Relaxed structures from a DFT study of interstitial Li in ZrO2 (P21/c)

They can include metastable forms and reference structures, such as a clean host or a free molecule. Learned potentials proposed many of the starting structures, and made any amorphous part.

A periodic cell (LiO48Zr24, charge +1), relaxed in r2SCAN:
73
Lattice="6.0144 -5.2253 -5.2696 6.0144 5.2253 -5.2696 3.4302 0 10.5104" pbc="T T T"
O 8.531 0.873 -7.118
Zr 10.259 -0.215 -6.847
Zr 7.372 -2.845 -6.435
Zr 7.359 2.412 -6.432
O 9.115 -1.756 -6.137
O 10.909 1.25 -5.392
O 11.448 -1.26 -5.21
O 6.261 3.948 -5.201
O 6.316 -1.292 -5.119
O 8.134 -3.48 -4.483
O 8.111 1.771 -4.505
Zr 9.939 -2.406 -4.244
Zr 9.843 2.85 -4.192
Zr 12.077 0.213 -3.757
Zr 6.917 0.326 -3.793
Li 7.349 -2.197 -3.498
O 8.637 -0.911 -3.505
O 5.354 -3.875 -2.787
O 10.493 1.349 -2.786
O 5.351 1.36 -2.791
O 10.982 -1.34 -2.579
O 5.834 3.892 -2.571
O 5.887 -1.373 -2.549
O 7.686 -4.288 -1.891
O 7.699 0.905 -1.889
O 12.828 0.876 -1.852
O 2.538 0.864 -1.848
Zr 4.273 -0.223 -1.574
Zr 9.402 -0.224 -1.572
Zr 14.564 -0.213 -1.587
Zr 6.513 2.41 -1.153
Zr 6.448 -2.859 -1.051
O 3.094 -1.742 -0.868
O 8.199 -1.734 -0.862
O 8.228 3.514 -0.865
O 4.938 1.267 -0.166
O 10.059 1.267 -0.168
O 5.401 -1.269 0.088
O 10.547 -1.269 0.057
O 7.248 -3.492 0.801
O 7.25 1.747 0.762
O 12.37 1.749 0.765
Zr 8.988 -2.391 1.053
Zr 8.983 2.841 1.051
Zr 0.89 0.178 1.487
Zr 6.087 0.217 1.49
Zr 11.195 0.216 1.472
O 12.943 -0.857 1.748
O 2.633 -0.867 1.775
O 7.81 -0.871 1.773
O 7.796 4.353 1.776
O 9.652 -3.879 2.457
O 4.509 1.352 2.464
O 9.636 1.351 2.463
O 4.967 -1.334 2.705
O 10.129 -1.343 2.705
O 10.133 3.891 2.684
O 6.828 0.87 3.405
Zr 3.393 -0.196 3.688
Zr 8.554 -0.22 3.692
Zr 5.613 -2.829 4.106
Zr 5.637 2.395 4.111
O 7.381 -1.75 4.394
O 7.36 3.491 4.391
O 9.233 -3.957 5.096
O 4.054 1.275 5.098
O 9.2 1.28 5.085
O 4.547 -1.263 5.327
O 6.377 1.747 6.031
Zr 8.06 -2.403 6.306
Zr 8.096 2.845 6.303
Zr 5.2 0.217 6.735
O 6.956 -0.856 7.024

A periodic cell (LiO48Zr24, charge -1), relaxed in r2SCAN:
73
Lattice="6.0144 -5.2253 -5.2696 6.0144 5.2253 -5.2696 3.4302 0 10.5104" pbc="T T T"
O 8.456 0.833 -7.064
Zr 10.261 -0.216 -6.799
Zr 7.394 -2.859 -6.435
Zr 7.352 2.416 -6.391
O 9.112 -1.777 -6.124
O 10.887 1.264 -5.339
O 11.465 -1.251 -5.191
O 6.234 3.974 -5.181
O 6.356 -1.283 -5.129
O 8.215 -3.484 -4.514
O 8.095 1.793 -4.461
Zr 9.94 -2.403 -4.246
Zr 9.829 2.873 -4.167
Zr 12.079 0.244 -3.752
Zr 6.886 0.336 -3.773
Zr 6.849 -4.903 -3.685
Li 7.354 -2.165 -3.591
O 8.656 -0.879 -3.498
O 5.325 1.385 -2.774
O 5.079 -3.937 -2.668
O 10.497 1.361 -2.748
O 5.92 -1.26 -2.56
O 10.991 -1.333 -2.559
O 5.834 3.879 -2.554
O 2.551 0.861 -1.866
O 7.692 0.913 -1.871
O 12.852 0.896 -1.861
O 7.638 -4.388 -1.795
Zr 4.286 -0.252 -1.573
Zr 9.399 -0.228 -1.568
Zr 14.58 -0.218 -1.57
Zr 6.418 -2.857 -1.135
Zr 6.506 2.418 -1.148
O 8.201 -1.736 -0.867
O 3.058 -1.734 -0.825
O 8.239 3.488 -0.843
O 4.962 1.269 -0.16
O 10.057 1.263 -0.148
O 5.398 -1.266 0.092
O 10.543 -1.271 0.069
O 7.251 -3.498 0.783
O 7.253 1.743 0.783
O 12.4 1.69 0.759
Zr 8.972 -2.408 1.043
Zr 8.978 2.84 1.068
Zr 6.081 0.214 1.493
Zr 11.198 0.223 1.502
O 7.804 -0.878 1.776
O 12.908 -0.897 1.789
O 2.647 -0.833 1.797
O 7.793 4.344 1.791
O 9.663 -3.9 2.445
O 4.51 1.354 2.478
O 9.61 1.351 2.477
O 10.108 -1.367 2.707
O 4.994 -1.337 2.723
O 10.138 3.882 2.698
O 6.834 0.875 3.408
Zr 3.384 -0.211 3.684
Zr 8.556 -0.237 3.706
Zr 5.636 -2.835 4.145
Zr 5.639 2.391 4.121
O 7.387 -1.737 4.417
O 7.338 3.513 4.409
O 9.228 -3.943 5.07
O 4.06 1.271 5.096
O 9.194 1.271 5.108
O 4.554 -1.272 5.345
O 6.391 1.732 6.022
Zr 8.159 -2.445 6.341
Zr 8.107 2.879 6.328
Zr 5.233 0.207 6.74
O 6.966 -0.887 7.045

A periodic cell (LiO48Zr24, atomic moments summing to 0.7 μB), relaxed in r2SCAN:
73
Lattice="6.0144 -5.2253 -5.2696 6.0144 5.2253 -5.2696 3.4302 0 10.5104" pbc="T T T"
O 8.516 0.867 -7.062
Zr 10.24 -0.224 -6.775
Zr 7.346 -2.834 -6.384
Zr 7.372 2.421 -6.37
O 9.089 -1.775 -6.099
O 10.917 1.26 -5.366
O 6.274 -1.263 -5.202
O 11.414 -1.281 -5.158
O 6.252 3.971 -5.145
O 8.073 -3.494 -4.43
O 8.111 1.793 -4.439
Zr 9.844 -2.377 -4.155
Zr 9.866 2.821 -4.173
Zr 6.952 0.227 -3.784
Zr 6.788 -5.017 -3.664
Zr 12.073 0.211 -3.745
O 8.697 -0.828 -3.497
O 5.361 1.347 -2.779
O 5.284 -3.869 -2.72
O 10.501 1.342 -2.749
O 5.935 -1.389 -2.608
O 10.991 -1.352 -2.524
O 5.806 3.869 -2.505
O 7.626 -4.405 -1.788
O 7.641 0.828 -1.812
O 12.825 0.855 -1.825
Zr 4.411 -0.265 -1.682
O 2.544 0.811 -1.743
Zr 14.559 -0.229 -1.551
Zr 9.402 -0.221 -1.539
Zr 6.488 -2.841 -1.096
Zr 6.479 2.379 -1.106
O 8.248 -1.78 -0.856
O 8.235 3.441 -0.879
O 3.089 -1.663 -0.799
O 4.845 1.205 -0.122
O 10.061 1.265 -0.133
O 5.451 -1.285 0.077
O 10.558 -1.268 0.095
Li 2.881 0.211 0.152
O 7.237 -3.477 0.827
O 7.209 1.761 0.805
O 12.388 1.755 0.792
Zr 8.98 -2.395 1.083
Zr 8.974 2.825 1.077
Zr 6.056 0.211 1.511
Zr 11.214 0.222 1.5
O 2.649 -0.793 1.739
O 7.807 -0.852 1.771
O 12.957 -0.851 1.784
O 7.806 4.356 1.787
O 9.658 -3.88 2.507
O 4.463 1.34 2.515
O 9.634 1.352 2.484
O 4.952 -1.348 2.724
O 10.129 -1.347 2.709
O 10.134 3.885 2.723
O 6.803 0.86 3.435
Zr 3.38 -0.216 3.724
Zr 8.557 -0.209 3.7
Zr 5.626 -2.835 4.141
Zr 5.62 2.382 4.148
O 7.372 -1.754 4.391
O 7.364 3.464 4.421
O 9.18 -3.961 5.14
O 4.048 1.256 5.145
O 9.222 1.279 5.11
O 4.534 -1.267 5.365
O 6.371 1.743 6.089
Zr 8.135 -2.409 6.299
Zr 8.105 2.829 6.337
Zr 5.201 0.206 6.792
O 6.965 -0.87 7.017

A periodic cell (LiO48Zr24, charge +1), relaxed in r2SCAN:
73
Lattice="6.0144 -5.2253 -5.2696 6.0144 5.2253 -5.2696 3.4302 0 10.5104" pbc="T T T"
O 8.558 0.849 -7.068
Zr 10.298 -0.201 -6.777
Zr 7.387 2.385 -6.398
Zr 7.221 -2.815 -6.275
O 9.088 -1.798 -6.104
O 10.927 1.276 -5.358
O 11.398 -1.263 -5.158
O 6.319 4.002 -5.204
O 6.235 -1.255 -5.114
O 8.064 -3.443 -4.402
O 8.078 1.769 -4.435
Zr 9.823 -2.392 -4.148
Zr 9.834 2.832 -4.138
Zr 6.913 0.235 -3.713
Zr 12.068 0.225 -3.736
O 8.648 -0.843 -3.472
O 5.336 -3.873 -2.709
O 10.487 1.348 -2.74
O 5.258 1.411 -2.732
O 5.818 -1.324 -2.491
O 10.967 -1.342 -2.512
O 5.861 3.902 -2.532
Li 3.422 2.361 -2.379
O 7.676 -4.349 -1.79
O 2.497 0.907 -1.774
O 7.638 0.869 -1.815
O 12.825 0.883 -1.832
Zr 14.565 -0.196 -1.585
Zr 4.256 -0.246 -1.486
Zr 9.401 -0.207 -1.527
Zr 6.493 -2.823 -1.082
Zr 6.494 2.408 -1.087
O 3.086 -1.755 -0.811
O 8.224 -1.73 -0.813
O 8.233 3.476 -0.824
O 4.9 1.273 -0.102
O 10.066 1.263 -0.118
O 5.395 -1.265 0.136
O 10.551 -1.27 0.121
O 7.242 -3.476 0.825
O 7.238 1.744 0.821
O 12.392 1.717 0.824
Zr 8.965 -2.385 1.108
Zr 8.982 2.824 1.096
Zr 6.047 0.231 1.537
Zr 11.226 0.19 1.528
Zr 0.918 0.23 1.573
O 7.784 -0.865 1.825
O 2.653 -0.849 1.82
O 7.791 4.358 1.793
O 12.944 -0.985 1.855
O 9.624 -3.876 2.534
O 9.659 1.33 2.503
O 4.478 1.356 2.533
O 10.126 3.877 2.716
O 10.11 -1.357 2.763
O 4.969 -1.341 2.759
O 6.808 0.892 3.463
Zr 8.522 -0.212 3.728
Zr 3.399 -0.215 3.75
Zr 5.622 -2.833 4.164
Zr 5.615 2.406 4.178
O 7.366 3.51 4.417
O 7.357 -1.739 4.464
O 9.222 1.285 5.119
O 9.154 -3.961 5.176
O 4.067 1.274 5.17
O 4.543 -1.264 5.379
O 6.412 1.773 6.134
Zr 8.242 2.878 6.211
Zr 8.08 -2.386 6.395
Zr 5.191 0.223 6.787
O 6.907 -0.871 7.104

A periodic cell (LiO48Zr24, charge +1), relaxed in r2SCAN:
73
Lattice="6.0144 -5.2253 -5.2696 6.0144 5.2253 -5.2696 3.4302 0 10.5104" pbc="T T T"
O 8.538 0.875 -7.129
Zr 10.272 -0.213 -6.871
Zr 7.336 -2.838 -6.392
Zr 7.343 2.375 -6.398
O 9.076 -1.724 -6.141
O 10.886 1.255 -5.398
O 6.26 -1.285 -5.173
O 11.452 -1.245 -5.242
O 6.268 3.949 -5.179
O 8.135 -3.496 -4.468
O 8.106 1.687 -4.48
Zr 9.919 -2.368 -4.333
Zr 9.807 2.816 -4.181
Zr 6.928 0.177 -3.76
Zr 12.083 0.212 -3.762
O 8.634 -1.007 -3.421
O 5.344 -3.89 -2.765
O 5.36 1.318 -2.786
O 10.49 1.328 -2.772
O 10.99 -1.353 -2.576
O 5.834 3.865 -2.569
O 5.806 -1.362 -2.532
Li 8.802 -2.938 -2.148
O 7.695 0.853 -1.857
O 7.674 -4.325 -1.831
O 2.512 0.878 -1.841
O 12.83 0.86 -1.85
Zr 4.226 -0.226 -1.563
Zr 9.433 -0.198 -1.559
Zr 14.571 -0.227 -1.572
Zr 6.508 2.371 -1.169
Zr 6.374 -2.829 -1.08
O 8.207 -1.775 -0.867
O 3.057 -1.75 -0.827
O 8.227 3.453 -0.848
O 4.923 1.268 -0.169
O 10.068 1.271 -0.144
O 5.371 -1.27 0.094
O 10.53 -1.273 0.064
O 7.207 -3.469 0.802
O 7.223 1.74 0.784
O 12.399 1.731 0.77
Zr 8.959 -2.398 1.078
Zr 8.969 2.814 1.083
Zr 0.911 0.216 1.495
Zr 6.044 0.218 1.503
Zr 11.209 0.211 1.482
O 12.944 -0.882 1.747
O 2.614 -0.908 1.821
O 7.775 -0.867 1.765
O 7.796 4.351 1.775
O 9.626 -3.888 2.474
O 9.625 1.332 2.479
O 4.409 1.376 2.478
O 4.964 -1.352 2.72
O 10.105 -1.352 2.704
O 10.121 3.87 2.705
O 6.782 0.858 3.407
Zr 3.402 -0.295 3.731
Zr 8.539 -0.221 3.694
Zr 5.641 -2.845 4.132
Zr 5.654 2.395 4.133
O 7.362 -1.744 4.409
O 7.378 3.469 4.399
O 9.215 -3.964 5.115
O 4.021 1.275 5.084
O 9.199 1.253 5.103
O 4.534 -1.279 5.351
O 6.37 1.739 6.041
Zr 8.104 -2.397 6.327
Zr 8.128 2.815 6.321
Zr 5.189 0.217 6.753
O 6.914 -0.88 7.039

A periodic cell (LiO48Zr24, atomic moments summing to 0.7 μB), relaxed in r2SCAN:
73
Lattice="6.0144 -5.2253 -5.2696 6.0144 5.2253 -5.2696 3.4302 0 10.5104" pbc="T T T"
O 8.503 0.876 -7.059
Zr 10.255 -0.205 -6.801
Zr 7.338 -2.824 -6.374
Zr 7.311 2.41 -6.376
O 9.064 -1.734 -6.102
O 10.923 1.274 -5.386
O 6.235 -1.256 -5.166
O 11.392 -1.263 -5.179
O 6.245 3.978 -5.153
O 8.074 -3.46 -4.447
O 8.044 1.779 -4.438
Zr 9.805 -2.365 -4.179
Zr 9.775 2.835 -4.177
Zr 12.03 0.199 -3.761
Zr 6.881 0.23 -3.746
O 8.639 -0.83 -3.481
O 5.325 -3.863 -2.757
O 5.317 1.362 -2.758
O 10.476 1.367 -2.757
O 5.82 -1.331 -2.522
O 10.965 -1.315 -2.542
O 5.817 3.899 -2.531
O 12.802 0.946 -1.856
O 7.649 -4.374 -1.803
O 2.51 0.873 -1.805
O 7.634 0.862 -1.811
Zr 14.532 -0.181 -1.553
Zr 4.244 -0.216 -1.521
Zr 9.374 -0.204 -1.549
Zr 6.481 -2.829 -1.135
Zr 6.477 2.417 -1.131
Zr 11.556 2.381 -1.018
O 8.245 -1.765 -0.859
O 3.067 -1.75 -0.83
O 8.227 3.476 -0.848
O 4.886 1.285 -0.135
O 10.012 1.259 -0.091
O 10.575 -1.241 0.08
O 5.428 -1.282 0.153
O 7.236 -3.448 0.825
O 7.207 1.807 0.81
O 12.367 1.756 0.835
Zr 9.062 -2.394 1.04
Zr 8.94 2.861 1.103
Zr 0.89 0.232 1.53
Zr 11.184 0.227 1.54
Zr 6.003 0.333 1.501
O 7.775 -0.861 1.767
O 2.657 -0.832 1.801
O 12.93 -0.85 1.792
O 7.773 4.4 1.79
Li 6.538 -2.174 1.884
O 9.635 -3.862 2.497
O 4.429 1.38 2.519
O 9.6 1.361 2.516
O 5.033 -1.362 2.738
O 10.102 -1.333 2.717
O 10.096 3.906 2.737
O 6.788 0.894 3.422
Zr 3.395 -0.217 3.718
Zr 8.511 -0.212 3.714
Zr 5.621 2.419 4.136
O 7.319 -1.739 4.41
O 7.352 3.509 4.415
O 9.181 -3.938 5.126
O 4.047 1.277 5.138
O 9.17 1.278 5.125
O 4.515 -1.252 5.387
O 6.356 1.774 6.068
Zr 8.102 -2.379 6.341
Zr 8.098 2.854 6.347
Zr 5.198 0.232 6.784
O 6.926 -0.854 7.056

A periodic cell (LiO48Zr24, atomic moments summing to 0.8 μB), relaxed in r2SCAN:
73
Lattice="6.0144 -5.2253 -5.2696 6.0144 5.2253 -5.2696 3.4302 0 10.5104" pbc="T T T"
O 8.558 0.809 -7.088
Zr 10.311 -0.227 -6.819
Zr 7.406 2.37 -6.432
Zr 7.22 -2.846 -6.289
O 9.099 -1.826 -6.174
O 10.947 1.258 -5.393
O 11.415 -1.278 -5.195
O 6.371 3.982 -5.243
O 6.251 -1.273 -5.145
O 8.097 1.762 -4.462
O 8.078 -3.464 -4.437
Zr 9.843 -2.414 -4.201
Zr 9.852 2.822 -4.185
Zr 6.939 0.209 -3.751
Zr 12.089 0.206 -3.771
O 8.681 -0.863 -3.511
O 10.509 1.334 -2.779
O 5.338 1.371 -2.781
O 5.349 -3.887 -2.737
O 11.001 -1.361 -2.553
Li 3.146 2.506 -2.597
O 5.903 3.875 -2.568
O 5.842 -1.346 -2.528
O 7.686 -4.37 -1.817
O 7.675 0.841 -1.839
O 12.831 0.838 -1.845
O 2.512 0.89 -1.823
Zr 9.428 -0.231 -1.565
Zr 14.594 -0.223 -1.609
Zr 4.266 -0.227 -1.539
Zr 6.503 -2.835 -1.118
Zr 6.508 2.381 -1.135
O 3.125 -1.786 -0.873
O 8.251 -1.756 -0.852
O 8.252 3.455 -0.871
O 10.082 1.246 -0.159
O 4.913 1.262 -0.135
O 5.419 -1.27 0.1
O 10.586 -1.288 0.075
O 7.255 -3.481 0.803
O 7.25 1.736 0.79
O 12.386 1.739 0.806
Zr 8.991 -2.399 1.074
Zr 9.004 2.809 1.055
Zr 0.914 0.208 1.535
Zr 6.069 0.212 1.502
Zr 11.245 0.182 1.492
O 2.678 -0.853 1.775
O 7.813 -0.865 1.779
O 12.985 -0.947 1.785
O 7.818 4.349 1.75
O 9.611 -3.893 2.498
O 4.499 1.341 2.494
O 9.667 1.321 2.466
O 4.99 -1.359 2.72
O 10.134 -1.377 2.724
O 10.153 3.86 2.668
O 6.819 0.851 3.446
Zr 3.413 -0.23 3.707
Zr 8.556 -0.23 3.692
Zr 5.648 -2.849 4.124
Zr 5.653 2.395 4.14
O 7.396 -1.781 4.407
O 7.416 3.458 4.375
O 9.248 1.25 5.084
O 4.094 1.255 5.132
O 9.148 -3.997 5.16
O 4.56 -1.282 5.332
O 6.422 1.787 6.128
Zr 8.293 2.846 6.201
Zr 8.095 -2.399 6.366
Zr 5.201 0.204 6.754
O 6.95 -0.846 7.033

A periodic cell (LiO96Zr48, charge +1), relaxed in r2SCAN:
145
Lattice="-4.2916 10.4506 -5.2504 -4.2916 -10.4506 -5.2504 -6.8758 0 10.5295" pbc="T T T"
Zr -7.694 0.172 -8.978
Li -7.258 3.027 -8.695
O -8.766 -1.345 -7.762
O -6.916 -4.359 -7.055
O -6.917 0.933 -7.086
Zr -10.356 -0.232 -6.768
Zr -8.106 -2.839 -6.346
Zr -8.155 2.363 -6.245
O -6.388 -1.717 -6.068
O -6.403 3.487 -6.065
O -4.506 -9.19 -5.359
O -4.529 -3.951 -5.368
O -4.531 1.272 -5.373
O -4.535 6.482 -5.372
O -9.708 1.243 -5.326
O -9.2 -1.279 -5.128
O -7.352 -3.488 -4.429
O -7.357 1.722 -4.399
O -7.354 6.957 -4.43
Zr -5.637 -2.374 -4.152
Zr -5.678 -7.634 -4.147
Zr -10.772 -2.401 -4.135
Zr -5.613 2.831 -4.149
Zr -5.627 8.043 -4.149
Zr -8.538 -5.008 -3.714
Zr -3.399 -4.895 -3.736
Zr -8.556 0.194 -3.696
Zr -3.382 0.216 -3.731
Zr -8.535 5.436 -3.71
Zr -3.382 5.442 -3.729
O -6.788 -6.095 -3.427
O -11.95 -0.872 -3.427
O -6.813 -0.874 -3.429
O -6.802 4.345 -3.436
O -4.953 -9.103 -2.732
O -10.105 -3.887 -2.724
O -4.97 -3.874 -2.735
O -10.115 1.34 -2.713
O -4.961 1.342 -2.739
O -4.954 6.566 -2.735
O -4.424 -6.6 -2.494
O -9.632 -1.353 -2.492
O -4.477 -1.345 -2.51
O -9.635 3.879 -2.495
O -4.471 3.875 -2.513
O -7.779 -4.367 -1.788
O -2.621 -4.329 -1.831
O -12.937 0.864 -1.78
O -7.789 0.852 -1.785
O -2.63 0.873 -1.809
O -7.783 6.091 -1.796
Zr -6.049 -5.455 -1.507
Zr -11.205 -0.228 -1.502
Zr -6.051 -0.225 -1.512
Zr -6.046 5.004 -1.516
Zr -8.965 -2.84 -1.082
Zr -3.82 -2.823 -1.088
Zr -8.948 2.392 -1.098
Zr -3.825 2.387 -1.108
Zr -8.968 7.614 -1.09
O -7.227 -6.979 -0.804
O -7.232 -1.752 -0.805
O -12.393 -1.745 -0.797
O -2.088 -1.739 -0.813
O -7.219 3.475 -0.811
O -2.067 3.473 -0.81
O -7.234 8.7 -0.809
O -10.545 -3.959 -0.093
O -5.387 -3.97 -0.105
O -10.532 1.271 -0.096
O -5.391 1.262 -0.108
O -10.542 6.495 -0.095
O -5.388 6.488 -0.103
O -10.063 -6.497 0.14
O -4.921 -6.507 0.14
O -10.061 -1.272 0.132
O -4.909 -1.277 0.125
O -10.032 3.965 0.124
O -4.895 3.952 0.123
O -8.228 -8.707 0.843
O -13.375 -3.484 0.843
O -8.22 -3.487 0.84
O -8.216 1.749 0.836
O -3.076 1.732 0.818
O -8.215 6.971 0.834
O -13.347 1.744 0.855
Zr -6.504 -7.623 1.138
Zr -11.64 -2.396 1.118
Zr -6.484 -2.404 1.116
Zr -11.539 2.824 1.092
Zr -6.477 2.83 1.116
Zr -9.406 -5.006 1.547
Zr -9.384 0.211 1.54
Zr -4.257 0.204 1.538
Zr -9.386 5.455 1.546
O -7.674 -6.093 1.829
O -12.827 -0.869 1.832
O -7.659 -0.874 1.821
O -2.513 -0.876 1.812
O -12.852 4.312 1.825
O -7.659 4.356 1.824
O -10.978 -3.877 2.535
O -5.819 -3.889 2.525
O -10.963 1.347 2.523
O -5.82 1.341 2.525
O -10.979 6.563 2.53
O -10.496 3.884 2.747
O -10.494 -6.571 2.783
O -5.337 -1.35 2.751
O -10.499 -1.337 2.757
O -5.333 3.879 2.756
O -10.489 9.104 2.762
O -8.654 -4.353 3.47
O -8.644 0.865 3.463
O -3.495 0.867 3.454
O -8.646 6.094 3.465
Zr -6.916 -5.438 3.743
Zr -12.072 -0.204 3.746
Zr -6.908 -0.217 3.744
Zr -6.91 5.003 3.747
Zr -12.066 -5.446 3.759
Zr -12.072 4.998 3.754
Zr -9.818 -8.066 4.15
Zr -9.826 -2.813 4.156
Zr -9.824 2.39 4.168
Zr -4.678 2.392 4.165
Zr -9.833 7.611 4.171
O -8.089 -1.739 4.448
O -8.075 -6.981 4.451
O -8.098 3.483 4.456
O -6.252 1.266 5.155
O -10.928 -1.264 5.385
O -5.761 -1.269 5.382
O -10.926 3.955 5.382
O -10.928 9.168 5.391
O -10.877 -6.518 5.467
O -9.07 -3.46 6.081
O -9.08 1.742 6.09
Zr -7.326 -2.385 6.374
Zr -7.346 2.828 6.376
Zr -5.105 0.212 6.793
O -8.523 -0.87 7.081
O -8.523 4.355 7.091
O -6.677 1.342 7.785
Zr -7.778 -0.222 9.002

A periodic cell (LiO96Zr48, charge -1), relaxed in r2SCAN:
145
Lattice="-4.2916 10.4506 -5.2504 -4.2916 -10.4506 -5.2504 -6.8758 0 10.5295" pbc="T T T"
Zr -7.755 0.305 -8.901
Li -7.259 3.06 -8.803
O -8.788 -1.376 -7.749
O -6.926 -4.37 -7.052
O -6.975 0.829 -7.01
Zr -10.365 -0.249 -6.737
Zr -8.114 -2.842 -6.35
Zr -8.192 2.363 -6.339
O -6.389 -1.748 -6.065
O -6.405 3.48 -6.082
O -4.516 -9.169 -5.388
O -4.544 -3.95 -5.361
O -4.537 1.271 -5.371
O -4.545 6.481 -5.367
O -9.738 1.244 -5.289
O -9.202 -1.289 -5.109
O -7.36 -3.491 -4.422
O -7.367 1.724 -4.42
O -7.355 6.953 -4.432
Zr -5.643 2.819 -4.16
Zr -5.593 -7.672 -4.12
Zr -10.779 -2.41 -4.127
Zr -5.648 -2.365 -4.148
Zr -5.62 8.066 -4.141
Zr -8.522 -5.021 -3.704
Zr -3.426 -4.886 -3.725
Zr -8.56 0.219 -3.707
Zr -3.391 0.221 -3.727
Zr -8.543 5.438 -3.725
Zr -3.394 5.436 -3.725
O -6.785 -6.102 -3.42
O -11.952 -0.873 -3.426
O -6.817 -0.865 -3.427
O -6.81 4.347 -3.442
O -10.113 -3.891 -2.72
O -4.987 -3.834 -2.724
O -10.125 1.344 -2.702
O -4.965 1.345 -2.736
O -4.966 6.551 -2.736
O -5.229 -9.17 -2.618
O -4.408 -6.499 -2.515
O -9.635 -1.35 -2.487
O -4.476 -1.322 -2.504
O -9.636 3.879 -2.507
O -4.477 3.871 -2.508
O -7.79 -4.365 -1.784
O -2.624 -4.307 -1.829
O -12.932 0.856 -1.796
O -7.79 0.866 -1.789
O -2.626 0.881 -1.815
O -7.795 6.076 -1.795
Zr -6.047 -5.47 -1.52
Zr -11.206 -0.23 -1.498
Zr -6.053 -0.216 -1.51
Zr -6.047 5 -1.519
Zr -8.973 -2.84 -1.082
Zr -3.83 -2.812 -1.079
Zr -8.956 2.397 -1.1
Zr -3.808 2.386 -1.085
Zr -8.976 7.606 -1.087
O -7.262 -6.98 -0.789
O -12.399 -1.745 -0.794
O -7.244 -1.743 -0.805
O -2.111 -1.719 -0.8
O -7.224 3.476 -0.811
O -2.063 3.479 -0.8
O -7.258 8.661 -0.781
O -10.553 -3.955 -0.09
O -5.396 -3.961 -0.101
O -10.517 1.27 -0.102
O -5.404 1.27 -0.109
O -10.556 6.497 -0.091
O -5.395 6.481 -0.102
O -10.079 -6.491 0.14
O -4.932 -6.5 0.125
O -10.068 -1.267 0.136
O -4.923 -1.269 0.129
O -10.021 3.977 0.115
O -4.896 3.95 0.128
O -8.228 -3.479 0.841
O -3.062 1.693 0.812
O -13.269 1.75 0.802
O -8.222 1.755 0.84
O -8.227 6.961 0.847
O -8.245 -8.696 0.859
O -13.39 -3.482 0.856
Zr -6.504 -7.621 1.127
Zr -11.669 -2.366 1.136
Zr -6.49 -2.401 1.114
Zr -11.541 2.827 1.079
Zr -6.481 2.834 1.117
Zr -9.418 -4.998 1.547
Zr -9.4 0.217 1.545
Zr -4.252 0.216 1.549
Zr -9.4 5.457 1.557
O -7.679 -6.079 1.82
O -7.67 -0.866 1.816
O -2.55 -0.913 1.838
O -12.826 -0.84 1.833
O -12.834 4.343 1.822
O -7.668 4.358 1.829
O -10.989 -3.874 2.54
O -5.827 -3.89 2.52
O -5.852 1.344 2.52
O -10.972 1.358 2.534
O -10.984 6.578 2.537
O -10.494 -6.57 2.772
O -5.364 -1.365 2.755
O -10.484 -1.34 2.759
O -10.492 3.892 2.754
O -5.344 3.876 2.759
O -10.488 9.111 2.762
O -8.657 -4.344 3.465
O -3.578 0.81 3.499
O -8.653 0.87 3.466
O -8.658 6.101 3.477
Zr -6.914 -5.43 3.731
Zr -12.091 -0.213 3.734
Zr -6.915 -0.216 3.741
Zr -12.091 4.993 3.749
Zr -6.92 5.011 3.75
Zr -12.073 -5.458 3.77
Zr -9.801 -8.071 4.143
Zr -9.839 -2.814 4.161
Zr -9.839 2.394 4.172
Zr -4.687 2.385 4.167
Zr -9.854 7.631 4.192
O -8.059 -6.97 4.424
O -8.1 -1.732 4.448
O -8.106 3.484 4.455
O -6.267 1.266 5.156
O -10.833 -6.511 5.445
O -10.934 -1.264 5.389
O -5.771 -1.269 5.382
O -10.937 3.953 5.385
O -10.944 9.191 5.394
O -9.075 -3.448 6.08
O -9.085 1.745 6.09
Zr -7.338 -2.38 6.376
Zr -7.351 2.829 6.377
Zr -5.109 0.21 6.789
O -8.526 -0.865 7.085
O -8.529 4.351 7.092
O -6.675 1.343 7.776
Zr -7.771 -0.22 9.023
